Cubic Ti3Zn2O from first principles

The starting structure is a calculated one from the Alexandria database (agm005894116).

Method
Our DFT code relaxed the cell in r2SCAN, with our DFT code's soft PAW datasets, plane waves to 500 eV, Gaussian smearing of 0.1 eV. A copy was also relaxed with PBEsol (our DFT code), the machine-learned potential MACE-MPA-0 and the hybrid HSE06 (our DFT code).

Computing times, on virtual CPUs of a shared AMD EPYC server
Method | k-points | One run
r2SCAN (our DFT code) | 5×5×5 | 78 s on 1 CPU
r2SCAN (VASP) | 5×5×5 | not given
PBEsol (our DFT code) | 5×5×5 | 45 s on 1 CPU
r2SCAN+rVV10 (our DFT code) | 5×5×5 | 50 s on 1 CPU
HSE06 (our DFT code) | 5×5×5 | 69 s on 12 CPUs
HISS (our DFT code) | 5×5×5 | 66 s on 12 CPUs
MACE-MPA-0 | n/a | under 1 s on 1 CPU
PBEsol+DMFT (w2dynamics) | 6×6×6 | not given
One run is the wall time to compute the 24-atom cell from scratch, at fixed geometry with those k-points, plus any analysis of its bands, orbitals and charges, which differs between methods. DMFT's k-points and times are for primitive cells, which can have fewer atoms, and one run covers its bands and all the iterations of its loop.

HSE06 tends to make a metal's bands too wide and its moments too large, so a GGA is often nearer to measurement. The density of states is a broadened average over interpolated bands, and can be 20% or more from the value at the Fermi level itself.

Structure
data_Ti3Zn2O
_symmetry_space_group_name_H-M 'P4132'
_symmetry_Int_Tables_number 213
_cell_length_a 6.8
_cell_length_b 6.8
_cell_length_c 6.8
_cell_angle_alpha 90
_cell_angle_beta 90
_cell_angle_gamma 90
loop_
_atom_site_label
_atom_site_fract_x
_atom_site_fract_y
_atom_site_fract_z
O1 0.375 0.375 0.375
Ti1 0.125 0.21 0.46
Zn1 0.0723 0.0723 0.0723

Properties
Formation energy (eV/atom): r2SCAN gives −1.152, PBEsol gives −1.136, MACE-MPA-0 gives −1.050, HSE06 gives −1.050
Bulk modulus (GPa): PBEsol gives 160, MACE-MPA-0 gives 146, HSE06 gives 154
Density of states within 0.4 eV of E_F (states/eV per atom): r2SCAN gives 0.82, PBEsol gives 0.82, HSE06 gives 0.65
Shear modulus (GPa): PBEsol gives 99, MACE-MPA-0 gives 79, HSE06 gives 94

Stability
At 0 K, PBEsol finds no imaginary vibration at the zone centre.